Relaxed structures: Ta2Mo2CN

In Ta2Mo2CN, one C atom in 4 was replaced by B or O. All runs used one cell of 24 atoms, in which the atoms and the lattice relaxed.

Ta2Mo2CN (P-3m1), relaxed in PBEsol (our DFT code):
{"group": "P-3m1", "cell": {"a": 3.084, "c": 9.37}, "sites": [["C", "1b", 0, 0, 0.5], ["Mo", "2d", "1/3", "2/3", 0.1173], ["N", "1a", 0, 0, 0], ["Ta", "2d", "1/3", "2/3", 0.6315]]}

Ta2Mo2CN (P-3m1), relaxed in vdW-DF3-opt1 (Quantum ESPRESSO):
{"group": "P-3m1", "cell": {"a": 3.092, "c": 9.39}, "sites": [["C", "1b", 0, 0, 0.5], ["Mo", "2d", "1/3", "2/3", 0.8818], ["N", "1a", 0, 0, 0], ["Ta", "2d", "1/3", "2/3", 0.368]]}

Ta2Mo2CN (P-3m1), relaxed in HSE06 (our DFT code):
{"group": "P-3m1", "cell": {"a": 3.088, "c": 9.379}, "sites": [["C", "1b", 0, 0, 0.5], ["Mo", "2d", "1/3", "2/3", 0.1162], ["N", "1a", 0, 0, 0], ["Ta", "2d", "1/3", "2/3", 0.6314]]}

Ta2Mo2CN (P-3m1), relaxed in HSEsol (our DFT code):
{"group": "P-3m1", "cell": {"a": 3.071, "c": 9.329}, "sites": [["C", "1b", 0, 0, 0.5], ["Mo", "2d", "1/3", "2/3", 0.8838], ["N", "1a", 0, 0, 0], ["Ta", "2d", "1/3", "2/3", 0.3685]]}

B substituting for C in Ta2Mo2CN (P-3m1), 1 in 4, relaxed in r2SCAN (our DFT code):
{"group": "P-3m1", "cell": {"a": 6.213, "c": 9.436}, "sites": [["B", "1b", 0, 0, 0.5], ["C", "3f", 0, 0.5, 0.5], ["Mo", "2d", "1/3", "2/3", 0.8823], ["Mo", "6i", 0.1672, 0.3345, 0.1176], ["N", "1a", 0, 0, 0], ["N", "3e", 0, 0.5, 0], ["Ta", "2d", "1/3", "2/3", 0.369], ["Ta", "6i", 0.1679, 0.3358, 0.6333]]}

B substituting for C in Ta2Mo2CN (P-3m1), 1 in 4, relaxed in PBEsol (our DFT code):
{"group": "P-3m1", "cell": {"a": 6.183, "c": 9.381}, "sites": [["B", "1b", 0, 0, 0.5], ["C", "3f", 0, 0.5, 0.5], ["Mo", "2d", "1/3", "2/3", 0.8834], ["Mo", "6i", 0.1671, 0.3342, 0.1166], ["N", "1a", 0, 0, 0], ["N", "3e", 0, 0.5, 0], ["Ta", "2d", "1/3", "2/3", 0.369], ["Ta", "6i", 0.1681, 0.3362, 0.6336]]}

B substituting for C in Ta2Mo2CN (P-3m1), 1 in 4, relaxed in vdW-DF3-opt1 (Quantum ESPRESSO):
{"group": "P-3m1", "cell": {"a": 6.198, "c": 9.398}, "sites": [["B", "1b", 0, 0, 0.5], ["C", "3f", 0, 0.5, 0.5], ["Mo", "2d", "1/3", "2/3", 0.8824], ["Mo", "6i", 0.1671, 0.3342, 0.1175], ["N", "1a", 0, 0, 0], ["N", "3e", 0, 0.5, 0], ["Ta", "2d", "1/3", "2/3", 0.3685], ["Ta", "6i", 0.168, 0.336, 0.634]]}

B substituting for C in Ta2Mo2CN (P-3m1), 1 in 4, relaxed in HSE06 (our DFT code):
{"group": "P-3m1", "cell": {"a": 6.192, "c": 9.39}, "sites": [["B", "1b", 0, 0, 0.5], ["C", "3f", 0, 0.5, 0.5], ["Mo", "2d", "1/3", "2/3", 0.8844], ["Mo", "6i", 0.1673, 0.3346, 0.1155], ["N", "1a", 0, 0, 0], ["N", "3e", 0, 0.5, 0], ["Ta", "2d", "1/3", "2/3", 0.369], ["Ta", "6i", 0.168, 0.3359, 0.6334]]}

B substituting for C in Ta2Mo2CN (P-3m1), 1 in 4, relaxed in HSEsol (our DFT code):
{"group": "P-3m1", "cell": {"a": 6.157, "c": 9.342}, "sites": [["B", "1b", 0, 0, 0.5], ["C", "3f", 0, 0.5, 0.5], ["Mo", "2d", "1/3", "2/3", 0.8843], ["Mo", "6i", 0.1673, 0.3345, 0.1155], ["N", "1a", 0, 0, 0], ["N", "3e", 0, 0.5, 0], ["Ta", "2d", "1/3", "2/3", 0.3689], ["Ta", "6i", 0.168, 0.336, 0.6336]]}

O substituting for C in Ta2Mo2CN (P-3m1), 1 in 4, relaxed in r2SCAN (our DFT code):
{"group": "P-3m1", "cell": {"a": 6.158, "c": 9.501}, "sites": [["C", "3f", 0, 0.5, 0.5], ["Mo", "2d", "1/3", "2/3", 0.8744], ["Mo", "6i", 0.1662, 0.3325, 0.1194], ["N", "1a", 0, 0, 0], ["N", "3e", 0, 0.5, 0], ["O", "1b", 0, 0, 0.5], ["Ta", "2d", "1/3", "2/3", 0.3688], ["Ta", "6i", 0.1715, 0.343, 0.6339]]}

O substituting for C in Ta2Mo2CN (P-3m1), 1 in 4, relaxed in PBEsol (our DFT code):
{"group": "P-3m1", "cell": {"a": 6.154, "c": 9.384}, "sites": [["C", "3f", 0, 0.5, 0.5], ["Mo", "2d", "1/3", "2/3", 0.8776], ["Mo", "6i", 0.1666, 0.3332, 0.1171], ["N", "1a", 0, 0, 0], ["N", "3e", 0, 0.5, 0], ["O", "1b", 0, 0, 0.5], ["Ta", "2d", "1/3", "2/3", 0.3682], ["Ta", "6i", 0.1709, 0.3417, 0.6332]]}

O substituting for C in Ta2Mo2CN (P-3m1), 1 in 4, relaxed in vdW-DF3-opt1 (Quantum ESPRESSO):
{"group": "P-3m1", "cell": {"a": 6.158, "c": 9.431}, "sites": [["C", "3f", 0, 0.5, 0.5], ["Mo", "2d", "1/3", "2/3", 0.8758], ["Mo", "6i", 0.1665, 0.3329, 0.1185], ["N", "1a", 0, 0, 0], ["N", "3e", 0, 0.5, 0], ["O", "1b", 0, 0, 0.5], ["Ta", "2d", "1/3", "2/3", 0.3679], ["Ta", "6i", 0.171, 0.342, 0.6341]]}

O substituting for C in Ta2Mo2CN (P-3m1), 1 in 4, relaxed in HSE06 (our DFT code):
{"group": "P-3m1", "cell": {"a": 6.175, "c": 9.36}, "sites": [["C", "3f", 0, 0.5, 0.5], ["Mo", "2d", "1/3", "2/3", 0.8782], ["Mo", "6i", 0.1669, 0.3339, 0.115], ["N", "1a", 0, 0, 0], ["N", "3e", 0, 0.5, 0], ["O", "1b", 0, 0, 0.5], ["Ta", "2d", "1/3", "2/3", 0.3682], ["Ta", "6i", 0.1713, 0.3426, 0.6327]]}

O substituting for C in Ta2Mo2CN (P-3m1), 1 in 4, relaxed in HSEsol (our DFT code):
{"group": "P-3m1", "cell": {"a": 6.139, "c": 9.313}, "sites": [["C", "3f", 0, 0.5, 0.5], ["Mo", "2d", "1/3", "2/3", 0.8784], ["Mo", "6i", 0.1668, 0.3337, 0.1153], ["N", "1a", 0, 0, 0], ["N", "3e", 0, 0.5, 0], ["O", "1b", 0, 0, 0.5], ["Ta", "2d", "1/3", "2/3", 0.3681], ["Ta", "6i", 0.1709, 0.3418, 0.6326]]}
